Computed properties of HgZn2SeTe2 (P3m1)

The starting structure is that of ZnTe (F-43m), with 1/3 of the Zn replaced by Hg and 1/3 of the Te replaced by Se in one ordered arrangement.

The geometry is from PBEsol (VASP, 450 eV cutoff) under symmetry constraints. Single-point runs followed with the hybrid PBEsol0 (PySCF). Values from the machine-learned potential PET-OMat-S follow a separate relaxation.

Computing times, on virtual CPUs of a shared server
Method | k-points | One run
PBEsol (VASP) | 7×7×2 | not given
r2SCAN (GPAW) | 7×7×2 | 4.5 min on 2 CPUs
PBEsol0 (PySCF) | 4×4×1 | not given
PET-OMat-S | n/a | under 1 s on 1 CPU
One run is the wall time to compute the 6-atom cell from scratch, at fixed geometry with those k-points, plus any analysis of its bands, orbitals and charges, which differs between methods.

Spin-orbit coupling is left out of the properties listed below, though the crystal holds Hg and Te.

{"space_group": "P3m1 (No. 156)", "abc_angstrom": [4.292, 4.292, 10.588], "angles": [90, 90, 120], "sites": [["Zn", "1b", 0.3333, 0.6667, 0.8119], ["Zn", "1a", 0, 0, 0.5187], ["Se", "1a", 0, 0, 0.7495], ["Te", "1c", 0.6667, 0.3333, 0.4356], ["Te", "1b", 0.3333, 0.6667, 0.0596], ["Hg", "1c", 0.6667, 0.3333, 0.1747]]}

Property | Method and value
Band gap (eV) | PBEsol gives 0.00, PBEsol0 gives 0.45
Formation energy (eV/atom) | PBEsol gives −0.343, PET-OMat-S gives −0.389
Volume per atom (Å³) | PBEsol gives 28.15, PET-OMat-S gives 29.87
Bulk modulus (GPa) | PBEsol gives 49, PET-OMat-S gives 41

It has no band gap in PBEsol. Local-orbital PBEsol+D3(BJ) in the program SIESTA disagrees on the formation energy, giving −0.181 eV/atom. Local-orbital PBE in the program CP2K has no result, as it failed a test of convergence.

At 0 K, PBEsol finds no imaginary vibration at the zone centre, though PET-OMat-S finds a vibration that is very soft or unstable.